Relaxed structures: VO2

Biaxial strain was applied to VO2 in the (100) plane. Positive strain is tensile. The atoms and the rest of the lattice relaxed, so that the only stress is the imposed one.

VO2 (I4/mmm), -1% biaxial strain in the (100) plane, spin-polarized, relaxed in r2SCAN (VASP):
{"group": "Immm", "cell": {"a": 5.735, "b": 9.753, "c": 10.007}, "sites": [["O", "4g", 0, 0.2207, 0], ["O", "4i", 0, 0, 0.1902], ["O", "8k", 0.25, 0.25, 0.25], ["V", "8l", 0, 0.1805, 0.1728]]}

VO2 (I4/mmm), -1% biaxial strain in the (100) plane, spin-polarized, relaxed in PBEsol (Quantum ESPRESSO):
{"group": "Immm", "cell": {"a": 5.719, "b": 9.704, "c": 9.96}, "sites": [["O", "4g", 0, 0.2204, 0], ["O", "4i", 0, 0, 0.1926], ["O", "8k", 0.25, 0.25, 0.25], ["V", "8l", 0, 0.1804, 0.1731]]}

VO2 (I4/mmm), -0.5% biaxial strain in the (100) plane, spin-polarized, relaxed in r2SCAN (VASP):
{"group": "Immm", "cell": {"a": 5.764, "b": 9.802, "c": 9.937}, "sites": [["O", "4g", 0, 0.2144, 0], ["O", "4i", 0, 0, 0.1972], ["O", "8k", 0.25, 0.25, 0.25], ["V", "8l", 0, 0.1791, 0.1749]]}

VO2 (I4/mmm), -0.5% biaxial strain in the (100) plane, spin-polarized, relaxed in PBEsol (Quantum ESPRESSO):
{"group": "Immm", "cell": {"a": 5.748, "b": 9.753, "c": 9.888}, "sites": [["O", "4g", 0, 0.2143, 0], ["O", "4i", 0, 0, 0.1995], ["O", "8k", 0.25, 0.25, 0.25], ["V", "8l", 0, 0.179, 0.1751]]}

VO2 (I4/mmm), +0.5% biaxial strain in the (100) plane, spin-polarized, relaxed in r2SCAN (VASP):
{"group": "Immm", "cell": {"a": 5.822, "b": 9.735, "c": 9.9}, "sites": [["O", "4g", 0, 0.2179, 0], ["O", "4i", 0, 0, 0.1958], ["O", "8k", 0.25, 0.25, 0.25], ["V", "8l", 0, 0.1805, 0.1752]]}

VO2 (I4/mmm), +0.5% biaxial strain in the (100) plane, spin-polarized, relaxed in PBEsol (Quantum ESPRESSO):
{"group": "Immm", "cell": {"a": 5.806, "b": 9.7, "c": 9.851}, "sites": [["O", "4g", 0, 0.2159, 0], ["O", "4i", 0, 0, 0.1997], ["O", "8k", 0.25, 0.25, 0.25], ["V", "8l", 0, 0.1801, 0.1758]]}

VO2 (I4/mmm), +1% biaxial strain in the (100) plane, spin-polarized, relaxed in r2SCAN (VASP):
{"group": "Immm", "cell": {"a": 5.851, "b": 9.573, "c": 9.95}, "sites": [["O", "4g", 0, 0.2309, 0], ["O", "4i", 0, 0, 0.1845], ["O", "8k", 0.25, 0.25, 0.25], ["V", "8l", 0, 0.1841, 0.1726]]}

VO2 (I4/mmm), +1% biaxial strain in the (100) plane, spin-polarized, relaxed in PBEsol (Quantum ESPRESSO):
{"group": "Immm", "cell": {"a": 5.835, "b": 9.582, "c": 9.9}, "sites": [["O", "4g", 0, 0.2248, 0], ["O", "4i", 0, 0, 0.1918], ["O", "8k", 0.25, 0.25, 0.25], ["V", "8l", 0, 0.1829, 0.1739]]}

VO2 (I4/mmm), +1% biaxial strain in the (100) plane, other dimensions held, spin-polarized, relaxed in r2SCAN (VASP):
{"group": "Immm", "cell": {"a": 5.851, "b": 9.851, "c": 9.95}, "sites": [["O", "4g", 0, 0.2083, 0], ["O", "4i", 0, 0, 0.2007], ["O", "8k", 0.25, 0.25, 0.25], ["V", "8l", 0, 0.1788, 0.1765]]}

VO2 (I4/mmm), +1% biaxial strain in the (100) plane, other dimensions held, spin-polarized, relaxed in PBEsol (Quantum ESPRESSO):
{"group": "Immm", "cell": {"a": 5.835, "b": 9.802, "c": 9.9}, "sites": [["O", "4g", 0, 0.2088, 0], ["O", "4i", 0, 0, 0.2024], ["O", "8k", 0.25, 0.25, 0.25], ["V", "8l", 0, 0.1788, 0.1767]]}
